Crystal record: NbZrN2 (P4/nmm)

NbZrN2 was built from HfZrN2 (P4/nmm; itself made from ZrN by substitution) by replacing Hf by Nb.

Structure relaxed by r2SCAN in our DFT code. Relaxed separately: PBEsol (our DFT code) and the machine-learned potential SevenNet-0.

Computing times, on virtual CPUs of a shared Intel Xeon (Granite Rapids) server
Method | k-points | One run
r2SCAN (our DFT code) | 11×11×4 | 66 s on 1 CPU
r2SCAN (VASP) | 11×11×4 | not given
PBEsol (our DFT code) | 11×11×4 | 38 s on 1 CPU
r2SCAN+rVV10 (VASP) | 11×11×4 | not given
SevenNet-0 | n/a | under 1 s on 1 CPU
One run is the wall time to compute the 8-atom cell from scratch, at fixed geometry with those k-points, plus any analysis of its bands, orbitals and charges, which differs between methods.

A machine-learned potential finds that this structure, once disturbed, distorts and gains at least 24 meV per atom. The density of states is a broadened average over interpolated bands, and can be 20% or more from the value at the Fermi level itself.

The crystal is tetragonal (P4/nmm). Its primitive cell in fractional coordinates:
a, b, c = 3.181, 3.181, 9.029 Å; α, β, γ = 90°, 90°, 90°
N 0.5 0 0.8725
N 0 0.5 0.1275
N 0.5 0 0.3747
N 0 0.5 0.6253
Zr 0.5 0 0.1312
Zr 0 0.5 0.8688
Nb 0 0.5 0.3851
Nb 0.5 0 0.6149

Property | Method and value
Formation energy (eV/atom) | r2SCAN gives −1.523, PBEsol gives −1.541, SevenNet-0 gives −1.348
Volume per atom (Å³) | r2SCAN gives 11.42, PBEsol gives 11.15, SevenNet-0 gives 11.96
Bulk modulus (GPa) | PBEsol gives 293, SevenNet-0 gives 268
Density of states at E_F (states/eV per atom) | r2SCAN gives 0.35, PBEsol gives 0.38
Shear modulus (GPa) | PBEsol gives 148, SevenNet-0 gives 72
Debye temperature from elasticity (K) | PBEsol gives 644, SevenNet-0 gives 461

It has no band gap in r2SCAN, and the states at the Fermi level are mainly Nb d and Zr d.

A sample of this composition has been made, with a cell that fits Fm-3m (Duwez et al., 1950).

At 0 K, PBEsol finds no imaginary vibration at the zone centre, though SevenNet-0 finds it unstable, with imaginary vibration in a supercell of 32 atoms (down to 140i cm⁻¹).